Relaxed structures: HfZrO4

One point defect at a time was put into HfZrO4: Zr vacancy; Hf-on-Zr antisite; Zr-on-Hf antisite. The perfect cell has 24 atoms. Its lattice was held, and the atoms relaxed.

HfZrO4 (Pmn21), relaxed in r2SCAN (VASP):
{"group": "Pmn2_1", "cell": {"a": 3.233, "b": 9.691, "c": 4.842}, "sites": [["Hf", "2a", 0, 0.8768, 0.9999], ["O", "2a", 0, 0.0269, 0.3056], ["O", "2a", 0, 0.2196, 0.692], ["O", "2a", 0, 0.5286, 0.3052], ["O", "2a", 0, 0.7248, 0.6973], ["Zr", "2a", 0, 0.3732, 0]]}

HfZrO4 (Pmn21), relaxed in PBEsol (Quantum ESPRESSO):
{"group": "Pmn2_1", "cell": {"a": 3.219, "b": 9.657, "c": 4.827}, "sites": [["Hf", "2a", 0, 0.8763, 0], ["O", "2a", 0, 0.0271, 0.3055], ["O", "2a", 0, 0.2202, 0.6926], ["O", "2a", 0, 0.5286, 0.3052], ["O", "2a", 0, 0.7241, 0.6968], ["Zr", "2a", 0, 0.3737, 0]]}

A neutral Zr vacancy in HfZrO4 (Pmn21), 24-atom cell, spin-polarized, relaxed in r2SCAN (VASP):
23
Lattice="-3.2327 0 -4.8421 3.2327 0 -4.8421 0 -9.691 0" pbc="T T T"
O 0 -7.654 -8.349
O 0 -2.597 -8.214
Zr -1.58 -3.624 -7.303
Zr 1.58 -3.624 -7.303
O 0 -9.426 -6.338
O 0 -4.462 -6.237
O -1.207 -7.237 -5.836
O 1.207 -7.237 -5.836
O -1.609 -2.136 -5.741
O 1.609 -2.136 -5.741
Hf 0 -1.25 -4.825
Zr 0 -5.851 -4.695
O -1.639 -0.226 -3.965
O 1.639 -0.226 -3.965
O -1.548 -5.086 -3.749
O 1.548 -5.086 -3.749
O 0 -2.56 -3.304
O 0 -7.476 -3.234
Hf -1.568 -8.512 -2.51
Hf 1.568 -8.512 -2.51
O 0 -9.473 -1.56
O 0 -4.619 -1.508
Hf 0 -1.211 -0.055

A neutral Zr vacancy in HfZrO4 (Pmn21), 24-atom cell, spin-polarized, relaxed in PBEsol (Quantum ESPRESSO):
23
Lattice="-3.2191 0 -4.8272 3.2191 0 -4.8272 0 -9.6567 0" pbc="T T T"
Hf 0 -1.203 -9.587
O 0 -7.647 -8.215
O 0 -2.598 -8.113
Zr -1.597 -3.653 -7.208
Zr 1.597 -3.653 -7.208
O 0 -9.534 -6.36
O 0 -4.412 -6.154
O -1.133 -6.959 -6.045
O 1.133 -6.959 -6.045
O -1.665 -2.156 -5.699
O 1.665 -2.156 -5.699
Hf 0 -1.279 -4.851
Zr 0 -5.907 -4.612
O -1.601 -5.001 -3.855
O 1.601 -5.001 -3.855
O -1.572 -0.239 -3.924
O 1.572 -0.239 -3.924
O 0 -7.526 -3.278
O 0 -2.58 -3.282
Hf -1.597 -8.522 -2.419
Hf 1.597 -8.522 -2.419
O 0 -4.731 -1.712
O 0 -9.351 -1.39

A neutral Hf-on-Zr antisite in HfZrO4 (Pmn21), 24-atom cell, relaxed in r2SCAN (VASP):
24
Lattice="-3.2327 0 -4.8421 3.2327 0 -4.8421 0 -9.691 0" pbc="T T T"
O 0 -7.544 -8.198
O 0 -2.669 -8.215
O 0 -9.419 -6.32
O 0 -4.57 -6.315
O -1.636 -7.018 -5.792
O 1.636 -7.018 -5.792
O -1.616 -2.13 -5.772
O 1.616 -2.13 -5.772
Zr 0 -6.074 -4.842
Hf 0 -1.194 -4.841
O -1.636 -5.13 -3.906
O 1.636 -5.13 -3.906
O -1.616 -0.259 -3.9
O 1.616 -0.259 -3.9
O 0 -7.56 -3.355
O 0 -2.677 -3.378
Hf -1.616 -8.488 -2.42
Hf 1.616 -8.488 -2.42
Zr -1.616 -3.625 -2.421
Zr 1.616 -3.625 -2.421
O 0 -9.428 -1.483
O 0 -4.588 -1.473
Hf 0 -6.075 -0.001
Hf 0 -1.194 0.001

A neutral Hf-on-Zr antisite in HfZrO4 (Pmn21), 24-atom cell, relaxed in PBEsol (Quantum ESPRESSO):
24
Lattice="-3.2191 0 -4.8272 3.2191 0 -4.8272 0 -9.6567 0" pbc="T T T"
O 0 -7.518 -8.177
O 0 -2.668 -8.19
O 0 -9.385 -6.299
O 0 -4.553 -6.296
O -1.624 -6.985 -5.775
O 1.624 -6.985 -5.775
O -1.609 -2.126 -5.759
O 1.609 -2.126 -5.759
Zr 0 -6.048 -4.827
Hf 0 -1.194 -4.827
O -1.624 -5.111 -3.891
O 1.624 -5.111 -3.891
O -1.609 -0.263 -3.885
O 1.609 -0.263 -3.885
O 0 -2.674 -3.366
O 0 -7.53 -3.348
Hf -1.61 -8.456 -2.413
Hf 1.61 -8.456 -2.413
Zr -1.609 -3.615 -2.414
Zr 1.609 -3.615 -2.414
O 0 -9.392 -1.475
O 0 -4.565 -1.467
Hf 0 -6.049 0
Hf 0 -1.194 0

A neutral Zr-on-Hf antisite in HfZrO4 (Pmn21), 24-atom cell, relaxed in r2SCAN (VASP):
24
Lattice="-3.2327 0 -4.8421 3.2327 0 -4.8421 0 -9.691 0" pbc="T T T"
O 0 -7.561 -8.196
O 0 -2.684 -8.212
O 0 -9.429 -6.328
O 0 -4.579 -6.322
O -1.616 -7.024 -5.795
O 1.616 -7.024 -5.795
O -1.597 -2.136 -5.777
O 1.597 -2.136 -5.777
Zr 0 -6.074 -4.842
Hf 0 -1.194 -4.841
O -1.617 -5.123 -3.901
O 1.617 -5.123 -3.901
O -1.597 -0.253 -3.896
O 1.597 -0.253 -3.896
O 0 -2.668 -3.371
O 0 -7.549 -3.347
Hf -1.616 -8.488 -2.421
Hf 1.616 -8.488 -2.421
Zr -1.616 -3.625 -2.421
Zr 1.616 -3.625 -2.421
O 0 -9.414 -1.486
O 0 -4.571 -1.475
Zr 0 -6.075 -0.001
Zr 0 -1.194 0

A neutral Zr-on-Hf antisite in HfZrO4 (Pmn21), 24-atom cell, relaxed in PBEsol (Quantum ESPRESSO):
24
Lattice="-3.2191 0 -4.8272 3.2191 0 -4.8272 0 -9.6567 0" pbc="T T T"
O 0 -7.53 -8.174
O 0 -2.68 -8.187
O 0 -9.392 -6.304
O 0 -4.559 -6.301
O -1.61 -6.99 -5.777
O 1.61 -6.99 -5.777
O -1.595 -2.13 -5.762
O 1.595 -2.13 -5.762
Zr 0 -6.048 -4.827
Hf 0 -1.194 -4.827
O -1.61 -5.106 -3.887
O 1.61 -5.106 -3.887
O -1.595 -0.258 -3.883
O 1.595 -0.258 -3.883
O 0 -2.668 -3.361
O 0 -7.522 -3.343
Hf -1.61 -8.456 -2.413
Hf 1.61 -8.456 -2.413
Zr -1.609 -3.615 -2.413
Zr 1.609 -3.615 -2.413
O 0 -9.381 -1.478
O 0 -4.553 -1.47
Zr 0 -6.049 0
Zr 0 -1.195 0
